Relaxed structures: In2PAs

In In2PAs, every In atom was replaced by Al or Ga. Each began in the structure of In2PAs, and the atoms and the lattice relaxed within its symmetry.

Ga2PAs (P3m1), relaxed in LDA (GPAW):
{"group": "P3m1", "cell": {"a": 3.912, "c": 19.168}, "sites": [["As", "1b", "1/3", "2/3", 0.79], ["As", "1c", "2/3", "1/3", 0.4567], ["As", "1c", "2/3", "1/3", 0.961], ["Ga", "1a", 0, 0, 0.0052], ["Ga", "1a", 0, 0, 0.5008], ["Ga", "1b", "1/3", "2/3", 0.1674], ["Ga", "1b", "1/3", "2/3", 0.6629], ["Ga", "1c", "2/3", "1/3", 0.3296], ["Ga", "1c", "2/3", "1/3", 0.8342], ["P", "1a", 0, 0, 0.128], ["P", "1a", 0, 0, 0.6237], ["P", "1b", "1/3", "2/3", 0.2904]]}

Ga2PAs (P3m1), held on the lattice of In2PAs, relaxed in r2SCAN (our DFT code):
{"group": "P3m1", "cell": {"a": 4.247, "c": 20.809}, "sites": [["As", "1b", "1/3", "2/3", 0.7906], ["As", "1c", "2/3", "1/3", 0.4571], ["As", "1c", "2/3", "1/3", 0.9621], ["Ga", "1a", 0, 0, 0.0061], ["Ga", "1a", 0, 0, 0.5006], ["Ga", "1b", "1/3", "2/3", 0.1678], ["Ga", "1b", "1/3", "2/3", 0.6625], ["Ga", "1c", "2/3", "1/3", 0.3293], ["Ga", "1c", "2/3", "1/3", 0.8343], ["P", "1a", 0, 0, 0.1276], ["P", "1a", 0, 0, 0.6225], ["P", "1b", "1/3", "2/3", 0.2894]]}

Ga2PAs (P3m1), held on the lattice of In2PAs, relaxed in PBEsol (VASP):
{"group": "P3m1", "cell": {"a": 4.231, "c": 20.747}, "sites": [["As", "1b", "1/3", "2/3", 0.7905], ["As", "1c", "2/3", "1/3", 0.457], ["As", "1c", "2/3", "1/3", 0.9622], ["Ga", "1a", 0, 0, 0.0064], ["Ga", "1a", 0, 0, 0.5007], ["Ga", "1b", "1/3", "2/3", 0.1678], ["Ga", "1b", "1/3", "2/3", 0.6623], ["Ga", "1c", "2/3", "1/3", 0.3291], ["Ga", "1c", "2/3", "1/3", 0.8344], ["P", "1a", 0, 0, 0.1278], ["P", "1a", 0, 0, 0.6225], ["P", "1b", "1/3", "2/3", 0.2894]]}

Ga2PAs (P3m1), held on the lattice of In2PAs, relaxed in LDA (GPAW):
{"group": "P3m1", "cell": {"a": 4.185, "c": 20.506}, "sites": [["As", "1b", "1/3", "2/3", 0.7905], ["As", "1c", "2/3", "1/3", 0.457], ["As", "1c", "2/3", "1/3", 0.9617], ["Ga", "1a", 0, 0, 0.0057], ["Ga", "1a", 0, 0, 0.5006], ["Ga", "1b", "1/3", "2/3", 0.1677], ["Ga", "1b", "1/3", "2/3", 0.6627], ["Ga", "1c", "2/3", "1/3", 0.3296], ["Ga", "1c", "2/3", "1/3", 0.8342], ["P", "1a", 0, 0, 0.1277], ["P", "1a", 0, 0, 0.6228], ["P", "1b", "1/3", "2/3", 0.2897]]}
